Relaxed structures: Ga3B2As5

One point defect at a time was put into Ga3B2As5: B-on-As antisite (site 4 of 5); B interstitial. The perfect cell has 30 atoms. Its lattice was held, and the atoms relaxed.

Ga3B2As5 (Cm), relaxed in PBEsol (VASP):
{"group": "Cm", "cell": {"a": 6.498, "b": 3.752, "c": 15.675, "beta": 97.94}, "sites": [["As", "2a", 0.0466, 0, 0.1395], ["As", "2a", 0.1409, 0.5, 0.9226], ["As", "2a", 0.2495, 0, 0.7486], ["As", "2a", 0.3584, 0.5, 0.5753], ["As", "2a", 0.4521, 0, 0.3568], ["B", "2a", 0.0964, 0.5, 0.7894], ["B", "2a", 0.2052, 0, 0.6155], ["Ga", "2a", 0.3058, 0.5, 0.418], ["Ga", "2a", 0.4004, 0, 0.2006], ["Ga", "2a", 0.4946, 0.5, 0.9837]]}

A neutral B-on-As antisite (site 4 of 5) in Ga3B2As5 (Cm), 30-atom cell, relaxed in PBEsol (VASP):
30
Lattice="0 6.4984 0 5.6278 -3.2492 0 -1.8759 -1.0831 -15.5245" pbc="T T T"
Ga 1.863 -1.09 -15.245
Ga 0.022 2.159 -15.241
Ga 3.756 2.189 -15.241
As 3.754 -2.127 -14.204
As 1.911 1.066 -14.204
As -0.028 4.316 -14.204
B 3.761 -1.871 -12.152
B 2.136 0.943 -12.152
B -0.245 4.191 -12.154
As -0.005 0 -11.62
B 3.742 -0.005 -11.567
As 1.874 3.245 -11.62
B 3.749 -0.002 -9.822
B -0.004 -0.002 -9.566
B 1.872 3.246 -9.566
As 1.882 -1.079 -9.005
As 3.749 2.148 -9.005
As -0.018 2.173 -9.005
Ga 1.875 -1.084 -6.566
Ga -0.01 2.175 -6.566
Ga 3.754 2.153 -6.566
As 3.749 -2.173 -5.567
As 1.868 1.084 -5.567
As 0.002 4.333 -5.543
Ga 3.754 -2.166 -3.146
Ga 1.877 1.085 -3.146
Ga 0.003 4.334 -3.112
As 3.743 -0.005 -2.151
As 0.002 0.013 -2.147
As 1.888 3.244 -2.147

A neutral B interstitial in Ga3B2As5 (Cm), 30-atom cell, spin-polarized, relaxed in PBEsol (VASP):
31
Lattice="0 6.4984 0 5.6278 -3.2492 0 -1.8759 -1.0831 -15.5245" pbc="T T T"
Ga -0.058 2.201 -15.266
Ga 3.7 2.174 -15.271
Ga 1.863 -1.054 -15.237
As 3.728 -2.152 -14.293
As 1.813 1.122 -14.303
As -0.038 4.373 -14.325
B -0.043 4.418 -12.267
B 3.725 -2.113 -12.233
B 1.813 1.149 -12.24
As 3.702 0.093 -11.655
As -0.044 0.046 -11.55
As 1.835 3.341 -11.646
B 3.603 0.265 -9.62
B 1.932 3.512 -9.61
B -0.044 -0.144 -9.464
As 1.96 -0.986 -8.934
As 3.579 2.262 -8.932
As -0.05 3.101 -8.875
B -0.035 1.17 -8.491
Ga 1.869 -1.273 -6.489
Ga -0.02 1.646 -6.463
Ga 3.695 1.97 -6.487
As -0.03 4.005 -5.727
As 3.66 -2.407 -5.408
As 1.913 0.836 -5.389
Ga -0.036 4.237 -3.271
Ga 3.704 -2.244 -3.013
Ga 1.863 0.993 -2.994
As -0.039 -0.133 -2.159
As 3.781 -0.055 -2.115
As 1.788 3.197 -2.138
